Relaxed structures: Si2GeSn

One point defect at a time was put into Si2GeSn: Si-on-Ge antisite; Ge interstitial. The perfect cell has 32 atoms. Its lattice was held, and the atoms relaxed.

Si2GeSn (Pmm2), relaxed in LDA (CP2K):
{"group": "Pmm2", "cell": {"a": 4.011, "b": 4.03, "c": 5.706}, "sites": [["Ge", "1b", 0, 0.5, 0.2268], ["Si", "1a", 0, 0, 0.996], ["Si", "1c", 0.5, 0, 0.7726], ["Sn", "1d", 0.5, 0.5, 0.5045]]}

A neutral Si-on-Ge antisite in Si2GeSn (Pmm2), 32-atom cell, relaxed in PBEsol (VASP):
{"group": "Fmm2", "cell": {"a": 16.217, "b": 16.304, "c": 11.565}, "sites": [["Ge", "4a", 0, 0, 0.2626], ["Ge", "8b", 0.25, 0.25, 0.2625], ["Ge", "8c", 0, 0.2494, 0.7626], ["Ge", "8d", 0.2496, 0, 0.7625], ["Si", "4a", 0, 0, 0.7627], ["Si", "8c", 0, 0.1231, 0.8755], ["Si", "8c", 0, 0.1253, 0.3773], ["Si", "16e", 0.1248, 0.1247, 0.9873], ["Si", "16e", 0.1248, 0.1247, 0.4884], ["Si", "16e", 0.2499, 0.1248, 0.3774], ["Sn", "8d", 0.1232, 0, 0.6241], ["Sn", "8d", 0.1253, 0, 0.1225], ["Sn", "16e", 0.1249, 0.2498, 0.1221]]}

A neutral Si-on-Ge antisite in Si2GeSn (Pmm2), 32-atom cell, relaxed in LDA (CP2K):
{"group": "Fmm2", "cell": {"a": 16.045, "b": 16.119, "c": 11.412}, "sites": [["Ge", "4a", 0, 0, 0.2616], ["Ge", "8b", 0.25, 0.25, 0.2616], ["Ge", "8c", 0, 0.2495, 0.7615], ["Ge", "8d", 0.2496, 0, 0.7615], ["Si", "4a", 0, 0, 0.7617], ["Si", "8c", 0, 0.1233, 0.8755], ["Si", "8c", 0, 0.1253, 0.3771], ["Si", "16e", 0.1248, 0.1247, 0.9883], ["Si", "16e", 0.1248, 0.1248, 0.4891], ["Si", "16e", 0.2499, 0.1248, 0.3772], ["Sn", "8d", 0.1235, 0, 0.6242], ["Sn", "8d", 0.1252, 0, 0.1228], ["Sn", "16e", 0.1249, 0.2498, 0.1225]]}

A neutral Ge interstitial in Si2GeSn (Pmm2), 32-atom cell, relaxed in PBEsol (VASP):
{"group": "Fmm2", "cell": {"a": 16.217, "b": 16.304, "c": 11.565}, "sites": [["Ge", "4a", 0, 0, 0.488], ["Ge", "8c", 0, 0.1236, 0.1411], ["Ge", "8c", 0, 0.1309, 0.6422], ["Ge", "16e", 0.2494, 0.1248, 0.1396], ["Si", "4a", 0, 0, 0.257], ["Si", "4a", 0, 0, 0.7486], ["Si", "8b", 0.25, 0.25, 0.253], ["Si", "8c", 0, 0.245, 0.2576], ["Si", "8d", 0.121, 0, 0.8627], ["Si", "8d", 0.1331, 0, 0.3532], ["Si", "8d", 0.2419, 0, 0.751], ["Si", "16e", 0.1253, 0.2485, 0.8627], ["Sn", "16e", 0.1243, 0.1242, 0.9986], ["Sn", "16e", 0.1283, 0.1267, 0.4954]]}

A neutral Ge interstitial in Si2GeSn (Pmm2), 32-atom cell, relaxed in LDA (CP2K):
{"group": "Fmm2", "cell": {"a": 16.045, "b": 16.119, "c": 11.412}, "sites": [["Ge", "4a", 0, 0, 0.4865], ["Ge", "8c", 0, 0.1239, 0.1401], ["Ge", "8c", 0, 0.1307, 0.6417], ["Ge", "16e", 0.2496, 0.1248, 0.1385], ["Si", "4a", 0, 0, 0.2564], ["Si", "4a", 0, 0, 0.7499], ["Si", "8b", 0.25, 0.25, 0.2529], ["Si", "8c", 0, 0.2451, 0.2577], ["Si", "8d", 0.1211, 0, 0.8643], ["Si", "8d", 0.1338, 0, 0.353], ["Si", "8d", 0.2413, 0, 0.7504], ["Si", "16e", 0.1253, 0.2485, 0.8636], ["Sn", "16e", 0.1243, 0.1243, 0.9993], ["Sn", "16e", 0.1283, 0.1267, 0.4956]]}
